Relaxed structures: TeO3

In TeO3, one Te atom in 8 was replaced by In or Sn. All runs used one cell of 32 atoms, in which the atoms and the lattice relaxed.

TeO3 (R-3c), relaxed in MS-B86bl (VASP):
{"group": "R-3c", "cell": {"a": 5.039, "c": 13.195}, "sites": [["O", "18e", 0, 0.367, 0.25], ["Te", "6b", 0, 0, 0]]}

In substituting for Te in TeO3 (R-3c), 1 in 8, spin-polarized, relaxed in r2SCAN (our DFT code):
{"group": "R-3", "cell": {"a": 9.925, "c": 13.291}, "sites": [["In", "3b", 0, 0, 0.5], ["O", "18f", 0.0063, 0.8236, 0.7459], ["O", "18f", 0.0063, 0.829, 0.4083], ["O", "18f", 0.0082, 0.6566, 0.9067], ["O", "18f", 0.0208, 0.1683, 0.9184], ["Te", "3a", 0, 0, 0], ["Te", "9d", 0, 0.5, 0.5], ["Te", "9e", 0, 0.5, 0]]}

In substituting for Te in TeO3 (R-3c), 1 in 8, spin-polarized, relaxed in PBEsol (our DFT code):
{"group": "R-3", "cell": {"a": 9.958, "c": 13.318}, "sites": [["In", "3b", 0, 0, 0.5], ["O", "18f", 0.0053, 0.657, 0.9069], ["O", "18f", 0.0061, 0.8281, 0.4091], ["O", "18f", 0.0069, 0.8268, 0.7459], ["O", "18f", 0.0173, 0.1683, 0.9186], ["Te", "3a", 0, 0, 0], ["Te", "9d", 0, 0.5, 0.5], ["Te", "9e", 0, 0.5, 0]]}

In substituting for Te in TeO3 (R-3c), 1 in 8, spin-polarized, relaxed in MS-B86bl (VASP):
{"group": "R-3", "cell": {"a": 10.131, "c": 13.413}, "sites": [["In", "3b", 0, 0, 0.5], ["O", "18f", 0.0064, 0.8214, 0.7454], ["O", "18f", 0.0091, 0.832, 0.4086], ["O", "18f", 0.0102, 0.6872, 0.2399], ["O", "18f", 0.0222, 0.168, 0.9183], ["Te", "3a", 0, 0, 0], ["Te", "9d", 0, 0.5, 0.5], ["Te", "9e", 0, 0.5, 0]]}

In substituting for Te in TeO3 (R-3c), 1 in 8, spin-polarized, relaxed in HSE06 (our DFT code):
{"group": "R-3", "cell": {"a": 9.989, "c": 13.261}, "sites": [["In", "3b", 0, 0, 0.5], ["O", "18f", 0.0046, 0.8165, 0.7468], ["O", "18f", 0.009, 0.6905, 0.2411], ["O", "18f", 0.0109, 0.835, 0.4076], ["O", "18f", 0.026, 0.1682, 0.9182], ["Te", "3a", 0, 0, 0], ["Te", "9d", 0, 0.5, 0.5], ["Te", "9e", 0, 0.5, 0]]}

Sn substituting for Te in TeO3 (R-3c), 1 in 8, spin-polarized, relaxed in r2SCAN (our DFT code):
{"group": "R-3", "cell": {"a": 9.93, "c": 13.252}, "sites": [["O", "18f", 0.0027, 0.8191, 0.7489], ["O", "18f", 0.0039, 0.6838, 0.2453], ["O", "18f", 0.0144, 0.8412, 0.4115], ["O", "18f", 0.0184, 0.1672, 0.9175], ["Sn", "3b", 0, 0, 0.5], ["Te", "3a", 0, 0, 0], ["Te", "9d", 0, 0.5, 0.5], ["Te", "9e", 0, 0.5, 0]]}

Sn substituting for Te in TeO3 (R-3c), 1 in 8, spin-polarized, relaxed in PBEsol (our DFT code):
{"group": "R-3", "cell": {"a": 9.951, "c": 13.287}, "sites": [["O", "18f", 0.004, 0.8235, 0.7481], ["O", "18f", 0.0045, 0.6806, 0.2446], ["O", "18f", 0.012, 0.8381, 0.412], ["O", "18f", 0.015, 0.1672, 0.9177], ["Sn", "3b", 0, 0, 0.5], ["Te", "3a", 0, 0, 0], ["Te", "9d", 0, 0.5, 0.5], ["Te", "9e", 0, 0.5, 0]]}

Sn substituting for Te in TeO3 (R-3c), 1 in 8, spin-polarized, relaxed in MS-B86bl (VASP):
{"group": "R-3", "cell": {"a": 10.153, "c": 13.348}, "sites": [["O", "18f", 0.0025, 0.8164, 0.7488], ["O", "18f", 0.0032, 0.686, 0.2458], ["O", "18f", 0.0182, 0.8451, 0.4118], ["O", "18f", 0.0201, 0.1669, 0.9173], ["Sn", "3b", 0, 0, 0.5], ["Te", "3a", 0, 0, 0], ["Te", "9d", 0, 0.5, 0.5], ["Te", "9e", 0, 0.5, 0]]}

Sn substituting for Te in TeO3 (R-3c), 1 in 8, spin-polarized, relaxed in HSE06 (our DFT code):
{"group": "R-3", "cell": {"a": 9.969, "c": 13.205}, "sites": [["O", "18f", 0.0014, 0.8135, 0.7491], ["O", "18f", 0.0044, 0.6886, 0.245], ["O", "18f", 0.017, 0.8454, 0.4106], ["O", "18f", 0.0229, 0.1673, 0.9174], ["Sn", "3b", 0, 0, 0.5], ["Te", "3a", 0, 0, 0], ["Te", "9d", 0, 0.5, 0.5], ["Te", "9e", 0, 0.5, 0]]}
